Relaxed structures: Rb2SrSn2Se4

Films of Rb2SrSn2Se4 with (010) faces were cut to different thicknesses. Each has the bulk's composition, and bare surfaces. Indices refer to the conventional cell of the ordered crystal (C2/m). The in-plane lattice was held at the bulk's, and all atoms relaxed.

The (010) surface of Rb2SrSn2Se4 (C2/m), 4.2 Å film, relaxed in HSE06:
18
Lattice="16.1145 0.0133 0 -0.2219 8.8638 0 0 0 15.1011" pbc="T T F"
Se 1.126 2.209 5.716
Se 14.767 6.668 5.716
Rb 13.831 3.377 5.848
Rb 2.061 5.5 5.848
Sn 3.33 1.267 6.594
Sn 12.563 7.61 6.594
Se 10.682 3.713 7.021
Se 5.211 5.164 7.021
Sr 0 0 7.341
Sr 7.946 4.439 7.76
Se 13.379 0.739 8.08
Se 2.514 8.138 8.08
Sn 4.617 3.171 8.507
Sn 11.276 5.706 8.507
Rb 10.23 1.075 9.253
Rb 5.663 7.803 9.253
Se 6.821 2.23 9.385
Se 9.072 6.647 9.385

The (010) surface of Rb2SrSn2Se4 (C2/m), 4.2 Å film, relaxed in PBEsol:
18
Lattice="15.7706 0.0058 0 -0.2212 8.7257 0 0 0 15.1011" pbc="T T F"
Se 1.098 2.174 5.662
Se 14.452 6.557 5.662
Rb 13.545 3.309 5.811
Rb 2.004 5.423 5.811
Sn 3.3 1.24 6.576
Sn 12.249 7.491 6.576
Se 10.472 3.613 7.035
Se 5.077 5.119 7.035
Sr 0 0 7.304
Sr 7.775 4.366 7.797
Se 13.073 0.759 8.067
Se 2.477 7.973 8.067
Sn 4.475 3.125 8.525
Sn 11.075 5.606 8.525
Rb 10 1.063 9.291
Rb 5.549 7.668 9.291
Se 6.677 2.192 9.439
Se 8.872 6.54 9.439

The (010) surface of Rb2SrSn2Se4 (C2/m), 4.2 Å film, relaxed in r2SCAN:
18
Lattice="15.9615 0.0349 0 -0.2079 8.8534 0 0 0 15.1011" pbc="T T F"
Se 1.118 2.208 5.71
Se 14.636 6.68 5.71
Rb 13.723 3.376 5.798
Rb 2.031 5.513 5.798
Sn 3.331 1.262 6.591
Sn 12.423 7.627 6.591
Se 10.612 3.709 7.021
Se 5.142 5.179 7.021
Sr 0 0 7.349
Sr 7.877 4.444 7.753
Se 13.226 0.77 8.08
Se 2.527 8.118 8.08
Sn 4.546 3.182 8.51
Sn 11.208 5.706 8.51
Rb 10.115 1.103 9.303
Rb 5.638 7.785 9.303
Se 6.759 2.236 9.391
Se 8.995 6.652 9.391

The (010) surface of Rb2SrSn2Se4 (C2/m), 6.3 Å film, relaxed in HSE06:
27
Lattice="16.1145 0.0133 0 -0.2219 8.8638 0 0 0 17.2023" pbc="T T F"
Se 10.853 4.042 6.483
Se 5.039 4.835 6.483
Rb 10.317 0.766 6.647
Se 0.721 2.319 6.611
Se 15.172 6.558 6.611
Rb 5.575 8.111 6.647
Sn 3.05 1.541 6.675
Sr 7.946 4.439 6.692
Sn 12.842 7.336 6.675
Sr 0 0 8.601
Se 13.064 0.447 8.601
Se 7.292 2.127 8.601
Sn 4.88 3.328 8.601
Rb 14.199 3.748 8.601
Rb 1.694 5.129 8.601
Sn 11.013 5.549 8.601
Se 8.601 6.75 8.601
Se 2.829 8.43 8.601
Sn 3.05 1.541 10.527
Sr 7.946 4.439 10.51
Sn 12.842 7.336 10.527
Rb 10.317 0.766 10.555
Se 0.721 2.319 10.591
Se 15.172 6.558 10.591
Rb 5.575 8.111 10.555
Se 10.853 4.042 10.719
Se 5.039 4.835 10.719

The (010) surface of Rb2SrSn2Se4 (C2/m), 6.3 Å film, relaxed in PBEsol:
27
Lattice="15.7706 0.0058 0 -0.2212 8.7257 0 0 0 17.2023" pbc="T T F"
Se 10.663 3.982 6.474
Se 4.886 4.75 6.474
Se 0.665 2.316 6.644
Se 14.884 6.415 6.644
Rb 10.069 0.748 6.671
Sn 2.996 1.524 6.672
Sr 7.775 4.366 6.702
Sn 12.554 7.208 6.672
Rb 5.48 7.984 6.671
Sr 0 0 8.601
Se 12.759 0.461 8.601
Se 7.192 2.064 8.601
Sn 4.761 3.242 8.601
Rb 13.863 3.685 8.601
Rb 1.686 5.047 8.601
Sn 10.788 5.49 8.601
Se 8.358 6.668 8.601
Se 2.791 8.27 8.601
Rb 10.069 0.748 10.531
Sn 2.996 1.524 10.53
Sr 7.775 4.366 10.5
Sn 12.554 7.208 10.53
Rb 5.48 7.984 10.531
Se 0.665 2.316 10.558
Se 14.884 6.415 10.558
Se 10.663 3.982 10.729
Se 4.886 4.75 10.729

The (010) surface of Rb2SrSn2Se4 (C2/m), 6.3 Å film, relaxed in r2SCAN:
27
Lattice="15.9615 0.0349 0 -0.2079 8.8534 0 0 0 17.2023" pbc="T T F"
Se 10.788 4.038 6.494
Se 4.966 4.85 6.494
Se 0.698 2.325 6.614
Se 15.056 6.563 6.614
Rb 10.172 0.771 6.667
Sn 3.026 1.531 6.659
Sr 7.877 4.444 6.686
Sn 12.728 7.357 6.659
Rb 5.581 8.117 6.667
Sr 0 0 8.601
Se 12.922 0.475 8.601
Se 7.249 2.122 8.601
Sn 4.812 3.314 8.601
Rb 14.054 3.757 8.601
Rb 1.699 5.132 8.601
Sn 10.941 5.575 8.601
Se 8.505 6.766 8.601
Se 2.831 8.413 8.601
Rb 10.172 0.771 10.535
Sn 3.026 1.531 10.544
Sr 7.877 4.444 10.516
Sn 12.728 7.357 10.544
Rb 5.581 8.117 10.535
Se 0.698 2.325 10.589
Se 15.056 6.563 10.589
Se 10.788 4.038 10.709
Se 4.966 4.85 10.709

The (010) surface of Rb2SrSn2Se4 (C2/m), 8.4 Å film, relaxed in HSE06:
36
Lattice="16.1145 0.0133 0 -0.2219 8.8638 0 0 0 19.3034" pbc="T T F"
Se 10.89 3.879 5.727
Sr 7.946 4.439 5.656
Se 5.002 4.998 5.727
Rb 13.993 3.413 6.704
Rb 1.899 5.465 6.704
Sn 2.919 1.033 7.113
Sn 12.974 7.844 7.113
Se 0.779 2.314 7.505
Se 15.113 6.563 7.505
Se 7.274 2.304 7.601
Sn 4.885 3.242 7.617
Sn 11.008 5.635 7.617
Se 8.619 6.573 7.601
Rb 10.208 1.014 7.759
Rb 5.684 7.864 7.759
Sr 0 0 9.424
Se 13.029 0.379 9.529
Se 2.864 8.498 9.529
Se 11.032 4.073 9.774
Se 4.86 4.805 9.774
Sr 7.946 4.439 9.879
Rb 13.852 3.438 11.544
Rb 2.04 5.439 11.544
Sn 3.062 1.197 11.687
Se 0.672 2.134 11.702
Se 15.22 6.743 11.702
Sn 12.831 7.68 11.687
Se 7.167 2.124 11.799
Se 8.725 6.753 11.799
Sn 5.027 3.406 12.19
Sn 10.865 5.472 12.19
Rb 10.068 1.039 12.6
Rb 5.825 7.838 12.6
Sr 0 0 13.647
Se 13.171 0.573 13.577
Se 2.722 8.305 13.577

The (010) surface of Rb2SrSn2Se4 (C2/m), 8.4 Å film, relaxed in PBEsol:
36
Lattice="15.7706 0.0058 0 -0.2212 8.7257 0 0 0 19.3034" pbc="T T F"
Sr 7.775 4.366 5.405
Se 10.706 3.759 5.628
Se 4.843 4.973 5.628
Rb 13.606 3.221 7.059
Rb 1.944 5.511 7.059
Sn 2.696 0.994 7.286
Se 7.16 2.249 7.327
Se 8.39 6.482 7.327
Sn 12.853 7.737 7.286
Sn 4.76 3.163 7.462
Sn 10.789 5.568 7.462
Rb 10 0.915 7.744
Rb 5.549 7.816 7.744
Se 0.765 2.45 8.015
Se 14.784 6.281 8.015
Se 10.836 3.967 9.621
Sr 7.775 4.366 9.561
Se 4.714 4.765 9.621
Sr 0 0 9.742
Se 12.709 0.405 9.683
Se 2.84 8.327 9.683
Se 7.009 1.916 11.288
Se 8.54 6.816 11.288
Rb 13.545 3.456 11.559
Rb 2.004 5.275 11.559
Sn 3.015 1.203 11.841
Sn 12.535 7.529 11.841
Se 0.615 2.117 11.977
Sn 5.078 3.371 12.018
Sn 10.471 5.36 12.018
Se 14.934 6.615 11.977
Rb 9.94 1.151 12.244
Rb 5.61 7.581 12.244
Se 12.839 0.613 13.675
Se 2.71 8.119 13.675
Sr 0 0 13.898

The (010) surface of Rb2SrSn2Se4 (C2/m), 8.4 Å film, relaxed in r2SCAN:
36
Lattice="15.9615 0.0349 0 -0.2079 8.8534 0 0 0 19.3034" pbc="T T F"
Sr 7.877 4.444 5.456
Se 10.842 3.903 5.617
Se 4.911 4.985 5.617
Rb 13.768 3.352 7.067
Rb 1.986 5.536 7.067
Sn 2.796 1.003 7.211
Sn 12.958 7.885 7.211
Se 7.237 2.297 7.404
Se 8.516 6.592 7.404
Sn 4.834 3.205 7.485
Sn 10.919 5.684 7.485
Rb 10.142 0.993 7.671
Rb 5.611 7.895 7.671
Se 0.772 2.385 7.797
Se 14.982 6.503 7.797
Sr 0 0 9.638
Se 10.976 4.079 9.647
Se 4.778 4.81 9.647
Se 12.862 0.4 9.657
Sr 7.877 4.444 9.665
Se 2.891 8.488 9.657
Se 7.105 2.059 11.507
Se 8.649 6.829 11.507
Rb 13.696 3.486 11.632
Rb 2.058 5.402 11.632
Sn 3.043 1.239 11.819
Sn 12.711 7.649 11.819
Se 0.64 2.147 11.9
Se 15.114 6.741 11.9
Sn 5.081 3.441 12.092
Sn 10.673 5.447 12.092
Rb 10.07 1.127 12.237
Rb 5.683 7.762 12.237
Se 12.996 0.576 13.686
Se 2.758 8.313 13.686
Sr 0 0 13.848
